Crystal record: Ru4SnN2O (P-6m2)

This crystal was built from Ti4SnN2O (P-6m2) by replacing Ti by Ru.

How was it computed?
Structure relaxed by r2SCAN in our DFT code. Also run on that structure: the hybrid HSE06 (our DFT code). Relaxed separately: PBEsol (our DFT code) and the machine-learned potential PET-OMat-S.

Computing times, on virtual CPUs of a shared AMD EPYC server
Method | k-points | One run
r2SCAN (our DFT code) | 15×15×3 | 52 s on 1 CPU
r2SCAN (GPAW) | 15×15×3 | not given
PBEsol (our DFT code) | 15×15×3 | 30 s on 1 CPU
r2SCAN+rVV10 (VASP) | 15×15×3 | not given
OFR2 (VASP) | 15×15×3 | not given
HSE06 (our DFT code) | 12×12×3 | 44 s on 6 CPUs
HSE12s (our DFT code) | 12×12×3 | 50 s on 6 CPUs
PET-OMat-S | n/a | under 1 s on 1 CPU
PBEsol+DMFT (w2dynamics) | 18×18×4 | not given
One run is the wall time to compute the 8-atom cell from scratch, at fixed geometry with those k-points, plus any analysis of its bands, orbitals and charges, which differs between methods. DMFT's k-points and times are for primitive cells, which can have fewer atoms, and one run covers its bands and all the iterations of its loop.

A machine-learned potential finds that this structure, once disturbed, distorts and gains at least 184 meV per atom. HSE06 tends to make a metal's bands too wide and its moments too large, so a GGA is often nearer to measurement. The density of states is a broadened average over interpolated bands, and can be 20% or more from the value at the Fermi level itself.

Where are the atoms?
The crystal is hexagonal (P-6m2). Its primitive cell in extended XYZ format, in Å:
8
Lattice="3.1596 0 0 -1.5798 2.7363 0 0 0 11.1212" pbc="T T T"
N 1.58 0.912 3.474
N 1.58 0.912 7.647
O 0 1.824 5.561
Ru 0 0 4.234
Ru 0 0 6.887
Ru 0 1.824 2.02
Ru 0 1.824 9.101
Sn 0 0 0

What is known of its stability?
At 0 K, PBEsol finds it unstable, with imaginary vibration at the zone centre (down to 81i cm⁻¹). In r2SCAN it is unstable against its elements.

What does the calculation predict?
Method | Formation energy (eV/atom) | Volume per atom (Å³) | Density of states at E_F (states/eV per atom) | Highest phonon at Γ (cm⁻¹)
r2SCAN | 0.268 | 12.02 | 0.84 | n/a
HSE06 | n/a | n/a | 0.52 | n/a
PBEsol | 0.256 | 11.83 | 0.97 | 502
PET-OMat-S | n/a | 12.33 | n/a | 469

It has no band gap in r2SCAN, and the states at the Fermi level are mainly Ru d. It has none in HSE06 or HSE12s either. Dynamical mean-field theory (PBEsol+DMFT in w2dynamics; U = 4.8 eV and J = 0.62 eV on Ru d; a static U of 6 eV on N p and 8 eV on O p) describes the paramagnet at 600 K. Such results depend on U and J, and some true Mott insulators stay metals. The paramagnet is a Fermi liquid. It has a mass enhancement of 1.3 and no large unscreened d moment.